Relaxed structures: La3AlO

Shear strain was applied to La3AlO between [110] and [001]. The strain is the decrease of the right angle between them, in hundredths of a radian. Indices refer to the conventional cell of the ordered crystal (Pm-3m). Only the atoms relaxed in the strained cells.

La3AlO (Pm-3m), relaxed in sX-LDA (VASP):
{"group": "Pm-3m", "cell": {"a": 4.979}, "sites": [["Al", "1a", 0, 0, 0], ["La", "3c", 0, 0.5, 0.5], ["O", "1b", 0.5, 0.5, 0.5]]}

La3AlO (Pm-3m), +1.12% shear strain between [110] and [001], relaxed in r2SCAN+D3(BJ) (our DFT code):
{"group": "C2/m", "cell": {"a": 7.09, "b": 7.09, "c": 5.013, "beta": 90.64}, "sites": [["Al", "2a", 0, 0, 0], ["La", "2b", 0, 0.5, 0], ["La", "4f", 0.25, 0.25, 0.5], ["O", "2d", 0, 0.5, 0.5]]}

La3AlO (Pm-3m), +1.12% shear strain between [110] and [001], relaxed in mBEEF (VASP):
{"group": "C2/m", "cell": {"a": 7.088, "b": 7.088, "c": 5.012, "beta": 90.64}, "sites": [["Al", "2a", 0, 0, 0], ["La", "2b", 0, 0.5, 0], ["La", "4f", 0.25, 0.25, 0.5], ["O", "2d", 0, 0.5, 0.5]]}

La3AlO (Pm-3m), +1.12% shear strain between [110] and [001], relaxed in sX-LDA (VASP):
{"group": "C2/m", "cell": {"a": 7.042, "b": 7.042, "c": 4.979, "beta": 90.64}, "sites": [["Al", "2a", 0, 0, 0], ["La", "2b", 0, 0.5, 0], ["La", "4f", 0.25, 0.25, 0.5], ["O", "2d", 0, 0.5, 0.5]]}

La3AlO (Pm-3m), +2.25% shear strain between [110] and [001], relaxed in r2SCAN+D3(BJ) (our DFT code):
{"group": "C2/m", "cell": {"a": 7.09, "b": 7.09, "c": 5.013, "beta": 91.29}, "sites": [["Al", "2a", 0, 0, 0], ["La", "2b", 0, 0.5, 0], ["La", "4f", 0.25, 0.25, 0.5], ["O", "2d", 0, 0.5, 0.5]]}

La3AlO (Pm-3m), +2.25% shear strain between [110] and [001], relaxed in mBEEF (VASP):
{"group": "C2/m", "cell": {"a": 7.089, "b": 7.088, "c": 5.012, "beta": 91.29}, "sites": [["Al", "2a", 0, 0, 0], ["La", "2b", 0, 0.5, 0], ["La", "4f", 0.25, 0.25, 0.5], ["O", "2d", 0, 0.5, 0.5]]}

La3AlO (Pm-3m), +2.25% shear strain between [110] and [001], relaxed in sX-LDA (VASP):
{"group": "C2/m", "cell": {"a": 7.042, "b": 7.042, "c": 4.979, "beta": 91.29}, "sites": [["Al", "2a", 0, 0, 0], ["La", "2b", 0, 0.5, 0], ["La", "4f", 0.25, 0.25, 0.5], ["O", "2d", 0, 0.5, 0.5]]}

La3AlO (Pm-3m), +3.38% shear strain between [110] and [001], relaxed in r2SCAN+D3(BJ) (our DFT code):
{"group": "C2/m", "cell": {"a": 7.091, "b": 7.09, "c": 5.014, "beta": 91.94}, "sites": [["Al", "2a", 0, 0, 0], ["La", "2b", 0, 0.5, 0], ["La", "4f", 0.25, 0.25, 0.5], ["O", "2d", 0, 0.5, 0.5]]}

La3AlO (Pm-3m), +3.38% shear strain between [110] and [001], relaxed in mBEEF (VASP):
{"group": "C2/m", "cell": {"a": 7.089, "b": 7.088, "c": 5.013, "beta": 91.94}, "sites": [["Al", "2a", 0, 0, 0], ["La", "2b", 0, 0.5, 0], ["La", "4f", 0.25, 0.25, 0.5], ["O", "2d", 0, 0.5, 0.5]]}

La3AlO (Pm-3m), +3.38% shear strain between [110] and [001], relaxed in sX-LDA (VASP):
{"group": "C2/m", "cell": {"a": 7.043, "b": 7.042, "c": 4.98, "beta": 91.94}, "sites": [["Al", "2a", 0, 0, 0], ["La", "2b", 0, 0.5, 0], ["La", "4f", 0.25, 0.25, 0.5], ["O", "2d", 0, 0.5, 0.5]]}
